Relaxed structures: KAgSe

Films of KAgSe with (100) faces were cut to different thicknesses. Each has the bulk's composition, and bare surfaces. The in-plane lattice was held at the bulk's, and all atoms relaxed.

KAgSe (P4/nmm), relaxed in r2SCAN+D3(BJ)-ATM:
{"group": "P4/nmm", "origin": 2, "cell": {"a": 4.469, "c": 7.644}, "sites": [["Ag", "2a", 0.25, 0.75, 0], ["K", "2c", 0.25, 0.25, 0.6597], ["Se", "2c", 0.25, 0.25, 0.2194]]}

The (100) surface of KAgSe (P4/nmm), 4.4 Å film, relaxed in HSE06:
6
Lattice="4.5432 0 0 0 7.6945 0 0 0 15.219" pbc="T T F"
K 0 4.857 6.155
Ag 2.272 0.495 6.846
Se 0 1.836 6.938
Se 2.272 5.859 8.281
Ag 0 7.2 8.373
K 2.272 2.838 9.064

The (100) surface of KAgSe (P4/nmm), 4.4 Å film, relaxed in PBEsol:
6
Lattice="4.438 0 0 0 7.641 0 0 0 15.219" pbc="T T F"
K 0 4.852 6.155
Ag 2.219 0.477 6.912
Se 0 1.837 6.889
Se 2.219 5.804 8.33
Ag 0 7.164 8.307
K 2.219 2.79 9.064

The (100) surface of KAgSe (P4/nmm), 4.4 Å film, relaxed in r2SCAN:
6
Lattice="4.5076 0 0 0 7.6932 0 0 0 15.219" pbc="T T F"
K 0 4.89 6.148
Ag 2.254 0.477 6.895
Se 0 1.854 6.889
Se 2.254 5.839 8.33
Ag 0 7.217 8.324
K 2.254 2.803 9.071

The (100) surface of KAgSe (P4/nmm), 4.4 Å film, relaxed in r2SCAN+D3(BJ)-ATM:
6
Lattice="4.4682 0 0 0 7.6451 0 0 0 15.219" pbc="T T F"
K 0 4.888 6.159
Se 0 1.842 6.845
Ag 2.234 0.45 6.869
Ag 0 7.195 8.35
Se 2.234 5.803 8.374
K 2.234 2.758 9.06

The (100) surface of KAgSe (P4/nmm), 8.9 Å film, relaxed in HSE06:
12
Lattice="4.5432 0 0 0 7.6945 0 0 0 19.6571" pbc="T T F"
K 0 5.141 6.353
Se 0 1.705 6.515
Ag 2.272 0.433 6.739
Se 2.272 6.024 8.545
Ag 0 0.13 8.775
K 2.272 2.737 8.847
K 0 4.957 10.81
Ag 2.272 7.564 10.882
Se 0 1.671 11.112
Ag 0 7.261 12.918
Se 2.272 5.99 13.142
K 2.272 2.554 13.304

The (100) surface of KAgSe (P4/nmm), 8.9 Å film, relaxed in PBEsol:
12
Lattice="4.438 0 0 0 7.641 0 0 0 19.6571" pbc="T T F"
K 0 5.294 6.357
Se 0 1.549 6.498
Ag 2.219 0.316 6.929
Se 2.219 5.908 8.628
K 2.219 2.73 8.787
Ag 0 0.14 8.851
Ag 2.219 7.501 10.806
K 0 4.911 10.87
Se 0 1.733 11.03
Ag 0 7.325 12.728
Se 2.219 6.092 13.159
K 2.219 2.347 13.3

The (100) surface of KAgSe (P4/nmm), 8.9 Å film, relaxed in r2SCAN:
12
Lattice="4.5076 0 0 0 7.6932 0 0 0 19.6571" pbc="T T F"
K 0 5.196 6.33
Se 0 1.684 6.517
Ag 2.254 0.391 6.858
Se 2.254 5.972 8.565
Ag 0 0.143 8.818
K 2.254 2.747 8.835
K 0 4.946 10.822
Ag 2.254 7.55 10.839
Se 0 1.721 11.092
Ag 0 7.302 12.8
Se 2.254 6.009 13.14
K 2.254 2.497 13.327

The (100) surface of KAgSe (P4/nmm), 8.9 Å film, relaxed in r2SCAN+D3(BJ)-ATM:
12
Lattice="4.4682 0 0 0 7.6451 0 0 0 19.6571" pbc="T T F"
K 0 5.149 6.328
Se 0 1.71 6.534
Ag 2.234 0.394 6.874
Se 2.234 5.931 8.565
Ag 0 0.136 8.823
K 2.234 2.739 8.851
K 0 4.906 10.806
Ag 2.234 7.509 10.835
Se 0 1.714 11.093
Ag 0 7.251 12.784
Se 2.234 5.935 13.123
K 2.234 2.496 13.329

The (100) surface of KAgSe (P4/nmm), 13.3 Å film, relaxed in HSE06:
18
Lattice="4.5432 0 0 0 7.6945 0 0 0 24.0952" pbc="T T F"
K 0 5.164 6.313
Se 0 1.699 6.403
Ag 2.272 0.443 6.681
Se 2.272 6.037 8.531
Ag 0 0.158 8.668
K 2.272 2.782 8.761
Ag 2.272 0.023 10.812
K 0 5.146 10.86
Se 0 1.646 11.002
Se 2.272 6.049 13.093
K 2.272 2.548 13.236
Ag 0 7.671 13.283
K 0 4.913 15.334
Ag 2.272 7.536 15.428
Se 0 1.658 15.564
Ag 0 7.252 17.414
Se 2.272 5.995 17.692
K 2.272 2.53 17.782

The (100) surface of KAgSe (P4/nmm), 13.3 Å film, relaxed in PBEsol:
18
Lattice="4.438 0 0 0 7.641 0 0 0 24.0952" pbc="T T F"
K 0 5.264 6.36
Se 0 1.564 6.455
Ag 2.219 0.333 6.907
Se 2.219 5.919 8.631
Ag 0 0.156 8.783
K 2.219 2.747 8.784
Ag 2.219 0.014 10.782
K 0 5.099 10.901
Se 0 1.611 11.039
Se 2.219 6.03 13.057
K 2.219 2.542 13.195
Ag 0 7.627 13.314
K 0 4.894 15.311
Ag 2.219 7.485 15.313
Se 0 1.722 15.464
Ag 0 7.308 17.189
Se 2.219 6.077 17.64
K 2.219 2.377 17.735

The (100) surface of KAgSe (P4/nmm), 13.3 Å film, relaxed in r2SCAN:
18
Lattice="4.5076 0 0 0 7.6932 0 0 0 24.0952" pbc="T T F"
K 0 5.207 6.302
Se 0 1.664 6.42
Ag 2.254 0.385 6.81
Se 2.254 5.974 8.561
Ag 0 0.159 8.72
K 2.254 2.77 8.767
Ag 2.254 0.016 10.772
K 0 5.137 10.872
Se 0 1.651 11.023
Se 2.254 6.042 13.072
K 2.254 2.557 13.223
Ag 0 7.678 13.323
K 0 4.923 15.328
Ag 2.254 7.534 15.375
Se 0 1.719 15.534
Ag 0 7.308 17.285
Se 2.254 6.03 17.675
K 2.254 2.486 17.793

The (100) surface of KAgSe (P4/nmm), 13.3 Å film, relaxed in r2SCAN+D3(BJ)-ATM:
18
Lattice="4.4682 0 0 0 7.6451 0 0 0 24.0952" pbc="T T F"
K 0 5.168 6.322
Se 0 1.705 6.462
Ag 2.234 0.401 6.844
Se 2.234 5.948 8.581
Ag 0 0.158 8.751
K 2.234 2.771 8.802
Ag 2.234 0.021 10.808
K 0 5.085 10.868
Se 0 1.671 11.036
Se 2.234 5.974 13.059
K 2.234 2.56 13.228
Ag 0 7.624 13.288
K 0 4.875 15.294
Ag 2.234 7.487 15.344
Se 0 1.697 15.514
Ag 0 7.244 17.251
Se 2.234 5.94 17.633
K 2.234 2.477 17.773

The (100) surface of KAgSe (P4/nmm), 17.8 Å film, relaxed in HSE06:
24
Lattice="4.5432 0 0 0 7.6945 0 0 0 28.5333" pbc="T T F"
Se 0 1.685 6.335
K 0 5.166 6.264
Ag 2.272 0.433 6.623
Se 2.272 6.038 8.494
Ag 0 0.15 8.607
K 2.272 2.778 8.692
Ag 2.272 0.03 10.785
K 0 5.15 10.821
Se 0 1.662 10.923
Se 2.272 6.053 13.079
Ag 0 0.006 13.172
K 2.272 2.61 13.16
K 0 5.084 15.373
Ag 2.272 7.689 15.361
Se 0 1.642 15.455
Se 2.272 6.033 17.611
K 2.272 2.545 17.713
Ag 0 7.665 17.748
K 0 4.917 19.841
Ag 2.272 7.545 19.926
Se 0 1.657 20.039
Ag 0 7.261 21.91
Se 2.272 6.01 22.199
K 2.272 2.528 22.269

The (100) surface of KAgSe (P4/nmm), 17.8 Å film, relaxed in PBEsol:
24
Lattice="4.438 0 0 0 7.641 0 0 0 28.5333" pbc="T T F"
Se 0 1.548 6.443
K 0 5.288 6.365
Ag 2.219 0.325 6.906
Se 2.219 5.929 8.656
Ag 0 0.149 8.788
K 2.219 2.748 8.765
Ag 2.219 0.018 10.833
K 0 5.089 10.909
Se 0 1.646 11.008
Se 2.219 6.015 13.095
Ag 0 0.002 13.212
K 2.219 2.584 13.186
K 0 5.057 15.347
Ag 2.219 7.639 15.322
Se 0 1.626 15.438
Se 2.219 5.995 17.526
K 2.219 2.552 17.624
Ag 0 7.623 17.7
Ag 2.219 7.492 19.746
K 0 4.893 19.768
Se 0 1.712 19.877
Ag 0 7.316 21.628
Se 2.219 6.093 22.09
K 2.219 2.353 22.169

The (100) surface of KAgSe (P4/nmm), 17.8 Å film, relaxed in r2SCAN:
24
Lattice="4.5076 0 0 0 7.6932 0 0 0 28.5333" pbc="T T F"
K 0 5.216 6.273
Se 0 1.657 6.373
Ag 2.254 0.382 6.771
Se 2.254 5.983 8.544
Ag 0 0.153 8.679
K 2.254 2.771 8.716
Ag 2.254 0.021 10.778
K 0 5.136 10.848
Se 0 1.675 10.958
Se 2.254 6.035 13.076
Ag 0 0.003 13.2
K 2.254 2.605 13.172
Ag 2.254 7.69 15.334
K 0 5.089 15.361
Se 0 1.658 15.458
Se 2.254 6.018 17.575
K 2.254 2.557 17.686
Ag 0 7.673 17.755
K 0 4.923 19.817
Ag 2.254 7.54 19.854
Se 0 1.711 19.99
Ag 0 7.311 21.763
Se 2.254 6.037 22.161
K 2.254 2.477 22.26

The (100) surface of KAgSe (P4/nmm), 17.8 Å film, relaxed in r2SCAN+D3(BJ)-ATM:
24
Lattice="4.4682 0 0 0 7.6451 0 0 0 28.5333" pbc="T T F"
K 0 5.179 6.313
Se 0 1.696 6.431
Ag 2.234 0.397 6.824
Se 2.234 5.958 8.585
Ag 0 0.158 8.731
K 2.234 2.775 8.766
Ag 2.234 0.032 10.826
K 0 5.094 10.867
Se 0 1.699 10.99
Se 2.234 5.984 13.084
Ag 0 0.007 13.199
K 2.234 2.61 13.19
K 0 5.035 15.343
Ag 2.234 7.638 15.335
Se 0 1.661 15.449
Se 2.234 5.946 17.544
K 2.234 2.551 17.666
Ag 0 7.613 17.707
K 0 4.87 19.767
Ag 2.234 7.487 19.802
Se 0 1.687 19.948
Ag 0 7.248 21.709
Se 2.234 5.949 22.103
K 2.234 2.466 22.22
